Relaxed structures: GeSi2O6

In GeSi2O6 at 4 GPa, every Ge atom was replaced by Ti, Zr or Sn. Each began in the structure of GeSi2O6, and the atoms and the lattice relaxed at 4 GPa within its symmetry.

GeSi2O6 (C222), at 4 GPa, relaxed in PBE (GPAW) (doubtful):
{"group": "C222", "cell": {"a": 5.147, "b": 8.965, "c": 5.694}, "sites": [["Ge", "2c", 0, 0.5, 0.5], ["O", "4g", 0, 0.2169, 0], ["O", "8l", 0.2169, 0.3984, 0.6742], ["Si", "4k", 0.25, 0.25, 0.8359]]}

ZrSi2O6 (C222), at 4 GPa, relaxed in PBE (GPAW):
{"group": "C222", "cell": {"a": 5.169, "b": 9.782, "c": 5.997}, "sites": [["O", "4g", 0, 0.2227, 0], ["O", "8l", 0.2138, 0.385, 0.687], ["Si", "4k", 0.25, 0.25, 0.8428], ["Zr", "2c", 0, 0.5, 0.5]]}

SnSi2O6 (C222), at 4 GPa, relaxed in PBE (GPAW):
{"group": "C222", "cell": {"a": 5.228, "b": 9.296, "c": 5.873}, "sites": [["O", "4g", 0, 0.2367, 0], ["O", "8l", 0.2424, 0.3948, 0.6832], ["Si", "4k", 0.25, 0.25, 0.8393], ["Sn", "2c", 0, 0.5, 0.5]]}
